Magnetic moments of Sc2CoGe2 (C2/m)

The starting structure is Materials Project mp-1205523.

Method
VASP relaxed the atoms and the lattice in PBE, with PBE PAW potentials (Sc_sv, Co, Ge_d), a 520 eV cutoff, Gaussian smearing of 0.1 eV and 7×7×3 k-points along the computed cell's own vectors. The spins are collinear and spin–orbit coupling is left out, so no moment has an orbital part. An atom's moment is the part within a sphere round it, so the atoms' moments needn't add up to the cell's.

Computing times, on virtual CPUs of a shared Intel Xeon server
Method | k-points | Work | Runs | Total CPU time
PBE (VASP) | 7×7×3 | 1 cell of 10 atoms, relaxed | 5 | 5.5 h
A total includes any relaxation, mostly from another method's geometry, and further runs for band edges, spin states, other properties or references, whose cells and meshes can differ.

The PBE formation energy is against the pure elements, each relaxed by the same method, and has no fitted corrections. In a test on known compounds, such values lay typically 0.05 eV per atom from measured enthalpies, and over 0.18 in one case of ten. It doesn't show whether the crystal is stable against other compounds.

Structure
The crystal is monoclinic, C2/m (No. 12), with a = 10.042 Å, b = 4.028 Å, c = 9.638 Å, β = 118.2°. These and the sites are of the conventional cell, and the computed one has 10 atoms.

Element | Site | Position | Spin moment in PBE (μB)
Sc | 4i | 0.0047, 0, 0.3325 | 0.00
Sc | 4i | 0.1804, 0, 0.1067 | 0.00
Co | 4i | 0.2790, 0, 0.6315 | 0.00
Ge | 4i | 0.3519, 0, 0.4256 | 0.00
Ge | 4i | 0.4788, 0, 0.1256 | 0.00

Results
Property | Method and value
Net spin moment of the 10-atom cell | PBE gives 0.00 μB
Formation energy | PBE gives −0.754 eV/atom
Volume | PBE gives 17.17 Å³ per atom

In PBE the state given has no atom with a moment of 0.1 μB or more, and no gap or one of under 0.1 eV. Its spins started with sizes of 2.5 μB on Co. The crystal was first relaxed from a start with parallel spins, and two other patterns of signs were then tried at that geometry. Both ended with much the same moments as the first. An order that wasn't tried may lie lower. The relaxation kept the symmetry of the atoms and their starting spins. Any distortions of under 0.02 Å were then averaged out.